Relaxed structures: GaAlNAs

In GaAlNAs, every Ga atom was replaced by Sc, V or Y. Each began in the structure of GaAlNAs, and the atoms and the lattice relaxed within its symmetry.

ScAlNAs (P3m1), relaxed in r2SCAN:
{"group": "P3m1", "cell": {"a": 3.776, "c": 5.844}, "sites": [["Al", "1a", 0, 0, 0.5556], ["As", "1c", "2/3", "1/3", 0.3948], ["N", "1a", 0, 0, 0.8758], ["Sc", "1c", "2/3", "1/3", 0.9258]]}

VAlNAs (P3m1), spin-polarized, relaxed in r2SCAN:
{"group": "P3m1", "cell": {"a": 3.573, "c": 5.912}, "sites": [["Al", "1a", 0, 0, 0.5623], ["As", "1c", "2/3", "1/3", 0.3693], ["N", "1a", 0, 0, 0.8773], ["V", "1c", "2/3", "1/3", 0.9431]]}

YAlNAs (P3m1), relaxed in r2SCAN:
{"group": "P3m1", "cell": {"a": 3.932, "c": 6.074}, "sites": [["Al", "1a", 0, 0, 0.5537], ["As", "1c", "2/3", "1/3", 0.4088], ["N", "1a", 0, 0, 0.8615], ["Y", "1c", "2/3", "1/3", 0.928]]}

ScAlNAs (P3m1), held on the lattice of GaAlNAs, relaxed in PBEsol:
{"group": "P3m1", "cell": {"a": 3.564, "c": 5.981}, "sites": [["Al", "1a", 0, 0, 0.5605], ["As", "1c", "2/3", "1/3", 0.3806], ["N", "1a", 0, 0, 0.8732], ["Sc", "1c", "2/3", "1/3", 0.9377]]}

ScAlNAs (P3m1), held on the lattice of GaAlNAs, relaxed in r2SCAN:
{"group": "P3m1", "cell": {"a": 3.583, "c": 5.948}, "sites": [["Al", "1a", 0, 0, 0.5583], ["As", "1c", "2/3", "1/3", 0.3842], ["N", "1a", 0, 0, 0.8714], ["Sc", "1c", "2/3", "1/3", 0.9381]]}
